Tetragonal Be2ZnCdSe4 from first principles

This crystal was derived from BeCdSe2 (I-42d) by replacing 50% of the Cd by Zn in an ordered pattern.

How was it computed?
We optimised the atoms and lattice with plane-wave r2SCAN in our DFT code, keeping the symmetry. We then ran G0W0@HSE06 (VASP) on the result. For comparison we relaxed it with PBEsol (our DFT code).

Computing times, on virtual CPUs of a shared AMD EPYC server
Method | k-points | One run
r2SCAN (our DFT code) | 6×6×6 | 56 s on 1 CPU
PBEsol (our DFT code) | 6×6×6 | 42 s on 1 CPU
r2SCAN+D4 (our DFT code) | 6×6×6 | 34 s on 1 CPU
HSE06 (our DFT code) | 4×4×4 | 64 s on 2 CPUs
RS-DDH (VASP) | 4×4×4 | not given
G0W0@HSE06 (VASP) | 3×3×3 | not given
evGW0@r2SCAN (VASP) | 3×3×3 | not given
One run is the wall time to compute the 8-atom cell from scratch, at fixed geometry with those k-points, plus any analysis of its bands, orbitals and charges, which differs between methods. One run of RS-DDH (VASP) leaves out the run for its permittivity.

The G0W0@HSE06 gap is rough, as its basis and k-mesh aren't fully converged.

What does the calculation predict?
Property | Method and value
Band gap (eV) | r2SCAN gives 2.74, G0W0@HSE06 gives 3.76, PBEsol gives 2.15
Formation energy (eV/atom) | r2SCAN gives −0.842, PBEsol gives −0.687
Volume per atom (Å³) | r2SCAN gives 20.98, PBEsol gives 20.54
Mean static permittivity | r2SCAN gives 9.1, PBEsol gives 9.6
Bulk modulus (GPa) | PBEsol gives 68
Harmonic-mean electron mass (m_e) | r2SCAN gives 0.193, PBEsol gives 0.168

In r2SCAN the gap is direct; the valence edge is mainly Se p. The self-consistent evGW0@r2SCAN in the program VASP gives a band gap of 3.70 eV.

What is known of its stability?
At 0 K, r2SCAN finds no imaginary vibration at the zone centre. Its r2SCAN energy of mixing from BeCdSe2 and BeZnSe2 in the I-42d structure is +11 meV/atom.

Where are the atoms?
{"space_group": "I-4 (No. 82)", "abc_angstrom": [5.579, 5.579, 10.786], "angles": [90, 90, 90], "sites": [["Be", "2d", 0.5, 0, 0.25], ["Be", "2b", 0, 0, 0.5], ["Se", "8g", 0.2372, 0.2052, 0.3694], ["Zn", "2c", 0, 0.5, 0.25], ["Cd", "2a", 0, 0, 0]]}

Be has 4 Se at 2.25 to 2.26 Å; Zn has 4 Se at 2.47 Å; Cd has 4 Se at 2.62 Å.